Relaxed structures: MoRh2Al

Films of MoRh2Al with (110) faces were cut to different thicknesses. Each has the bulk's composition, and bare surfaces. The in-plane lattice was held at the bulk's, and all atoms relaxed.

MoRh2Al (P4/mmm), relaxed in r2SCAN+D3(BJ)+SOC:
{"group": "P4/mmm", "cell": {"a": 2.812, "c": 6.915}, "sites": [["Al", "1d", 0.5, 0.5, 0.5], ["Mo", "1c", 0.5, 0.5, 0], ["Rh", "2g", 0, 0, 0.2701]]}

The (110) surface of MoRh2Al (P4/mmm), 4.0 Å film, relaxed in r2SCAN:
8
Lattice="6.9517 0 0 0 3.9917 0 0 0 14.9865" pbc="T T F"
Al 3.476 0 6.414
Rh 1.919 1.996 6.542
Rh 5.033 1.996 6.542
Mo 0 0 6.722
Mo 0 1.996 8.265
Rh 1.919 0 8.445
Rh 5.033 0 8.445
Al 3.476 1.996 8.573

The (110) surface of MoRh2Al (P4/mmm), 4.0 Å film, relaxed in PBEsol:
8
Lattice="6.9424 0 0 0 3.973 0 0 0 14.9865" pbc="T T F"
Al 3.471 0 6.396
Rh 1.904 1.987 6.551
Rh 5.039 1.987 6.551
Mo 0 0 6.716
Mo 0 1.987 8.271
Rh 1.904 0 8.435
Rh 5.039 0 8.435
Al 3.471 1.987 8.59

The (110) surface of MoRh2Al (P4/mmm), 4.0 Å film, relaxed in r2SCAN+D3(BJ)+SOC:
8
Lattice="6.9126 0 0 0 3.9775 0 0 0 14.9865" pbc="T T F"
Al 3.456 0 6.4
Rh 1.91 1.989 6.539
Rh 5.003 1.989 6.539
Mo 0 0 6.715
Mo 0 1.989 8.272
Rh 1.91 0 8.448
Rh 5.003 0 8.448
Al 3.456 1.989 8.587

The (110) surface of MoRh2Al (P4/mmm), 6.0 Å film, relaxed in r2SCAN:
12
Lattice="6.9517 0 0 0 3.9917 0 0 0 16.9731" pbc="T T F"
Al 3.476 0 6.272
Rh 1.896 1.996 6.541
Rh 5.056 1.996 6.541
Mo 0 0 6.735
Rh 1.927 0 8.487
Rh 5.024 0 8.487
Mo 0 1.996 8.487
Al 3.476 1.996 8.487
Mo 0 0 10.238
Rh 1.896 1.996 10.432
Rh 5.056 1.996 10.432
Al 3.476 0 10.701

The (110) surface of MoRh2Al (P4/mmm), 6.0 Å film, relaxed in PBEsol:
12
Lattice="6.9424 0 0 0 3.973 0 0 0 16.9731" pbc="T T F"
Al 3.471 0 6.262
Rh 1.884 1.987 6.552
Rh 5.058 1.987 6.552
Mo 0 0 6.738
Rh 1.909 0 8.487
Rh 5.033 0 8.487
Mo 0 1.987 8.487
Al 3.471 1.987 8.487
Mo 0 0 10.235
Rh 1.884 1.987 10.421
Rh 5.058 1.987 10.421
Al 3.471 0 10.711

The (110) surface of MoRh2Al (P4/mmm), 6.0 Å film, relaxed in r2SCAN+D3(BJ)+SOC:
12
Lattice="6.9126 0 0 0 3.9775 0 0 0 16.9731" pbc="T T F"
Al 3.456 0 6.264
Rh 1.884 1.989 6.537
Rh 5.029 1.989 6.537
Mo 0 0 6.726
Rh 1.92 0 8.487
Rh 4.993 0 8.487
Mo 0 1.989 8.487
Al 3.456 1.989 8.487
Mo 0 0 10.247
Rh 1.884 1.989 10.436
Rh 5.029 1.989 10.436
Al 3.456 0 10.709

The (110) surface of MoRh2Al (P4/mmm), 7.9 Å film, relaxed in r2SCAN:
16
Lattice="6.9517 0 0 0 3.9917 0 0 0 18.9596" pbc="T T F"
Al 3.476 0 6.286
Rh 1.855 1.996 6.517
Rh 5.097 1.996 6.517
Mo 0 0 6.781
Al 3.476 1.996 8.386
Rh 1.927 0 8.478
Rh 5.025 0 8.478
Mo 0 1.996 8.453
Mo 0 0 10.507
Rh 1.927 1.996 10.482
Rh 5.025 1.996 10.482
Al 3.476 0 10.573
Mo 0 1.996 12.179
Rh 1.855 0 12.443
Rh 5.097 0 12.443
Al 3.476 1.996 12.673

The (110) surface of MoRh2Al (P4/mmm), 7.9 Å film, relaxed in PBEsol:
16
Lattice="6.9424 0 0 0 3.973 0 0 0 18.9596" pbc="T T F"
Al 3.471 0 6.282
Rh 1.833 1.987 6.533
Rh 5.109 1.987 6.533
Mo 0 0 6.79
Al 3.471 1.987 8.388
Rh 1.914 0 8.482
Rh 5.029 0 8.482
Mo 0 1.987 8.474
Mo 0 0 10.486
Rh 1.914 1.987 10.477
Rh 5.029 1.987 10.477
Al 3.471 0 10.571
Mo 0 1.987 12.169
Rh 1.833 0 12.427
Rh 5.109 0 12.427
Al 3.471 1.987 12.678

The (110) surface of MoRh2Al (P4/mmm), 7.9 Å film, relaxed in r2SCAN+D3(BJ)+SOC:
16
Lattice="6.9126 0 0 0 3.9775 0 0 0 18.9596" pbc="T T F"
Al 3.456 0 6.28
Rh 1.844 1.989 6.515
Rh 5.068 1.989 6.515
Mo 0 0 6.773
Al 3.456 1.989 8.389
Rh 1.917 0 8.479
Rh 4.996 0 8.479
Mo 0 1.989 8.458
Mo 0 0 10.502
Rh 1.917 1.989 10.481
Rh 4.996 1.989 10.481
Al 3.456 0 10.571
Mo 0 1.989 12.187
Rh 1.844 0 12.445
Rh 5.068 0 12.445
Al 3.456 1.989 12.679

The (110) surface of MoRh2Al (P4/mmm), 9.9 Å film, relaxed in r2SCAN:
20
Lattice="6.9517 0 0 0 3.9917 0 0 0 20.9461" pbc="T T F"
Al 3.476 0 6.271
Rh 1.884 1.996 6.525
Rh 5.067 1.996 6.525
Mo 0 0 6.741
Mo 0 1.996 8.44
Al 3.476 1.996 8.414
Rh 1.9 0 8.471
Rh 5.052 0 8.471
Mo 0 0 10.473
Al 3.476 0 10.473
Rh 1.888 1.996 10.473
Rh 5.063 1.996 10.473
Rh 1.9 0 12.475
Rh 5.052 0 12.475
Mo 0 1.996 12.506
Al 3.476 1.996 12.532
Mo 0 0 14.205
Rh 1.884 1.996 14.421
Rh 5.067 1.996 14.421
Al 3.476 0 14.675

The (110) surface of MoRh2Al (P4/mmm), 9.9 Å film, relaxed in PBEsol:
20
Lattice="6.9424 0 0 0 3.973 0 0 0 20.9461" pbc="T T F"
Al 3.471 0 6.271
Rh 1.869 1.987 6.548
Rh 5.074 1.987 6.548
Mo 0 0 6.753
Al 3.471 1.987 8.424
Rh 1.882 0 8.481
Rh 5.06 0 8.481
Mo 0 1.987 8.46
Mo 0 0 10.473
Al 3.471 0 10.473
Rh 1.874 1.987 10.473
Rh 5.069 1.987 10.473
Rh 1.882 0 12.465
Rh 5.06 0 12.465
Mo 0 1.987 12.486
Al 3.471 1.987 12.523
Mo 0 0 14.193
Rh 1.869 1.987 14.398
Rh 5.074 1.987 14.398
Al 3.471 0 14.675

The (110) surface of MoRh2Al (P4/mmm), 9.9 Å film, relaxed in r2SCAN+D3(BJ)+SOC:
20
Lattice="6.9126 0 0 0 3.9775 0 0 0 20.9461" pbc="T T F"
Al 3.456 0 6.268
Rh 1.871 1.989 6.527
Rh 5.042 1.989 6.527
Mo 0 0 6.738
Al 3.456 1.989 8.418
Rh 1.892 0 8.474
Rh 5.02 0 8.474
Mo 0 1.989 8.453
Mo 0 0 10.473
Al 3.456 0 10.473
Rh 1.881 1.989 10.473
Rh 5.032 1.989 10.473
Rh 1.892 0 12.472
Rh 5.02 0 12.472
Mo 0 1.989 12.493
Al 3.456 1.989 12.528
Mo 0 0 14.209
Rh 1.871 1.989 14.419
Rh 5.042 1.989 14.419
Al 3.456 0 14.678
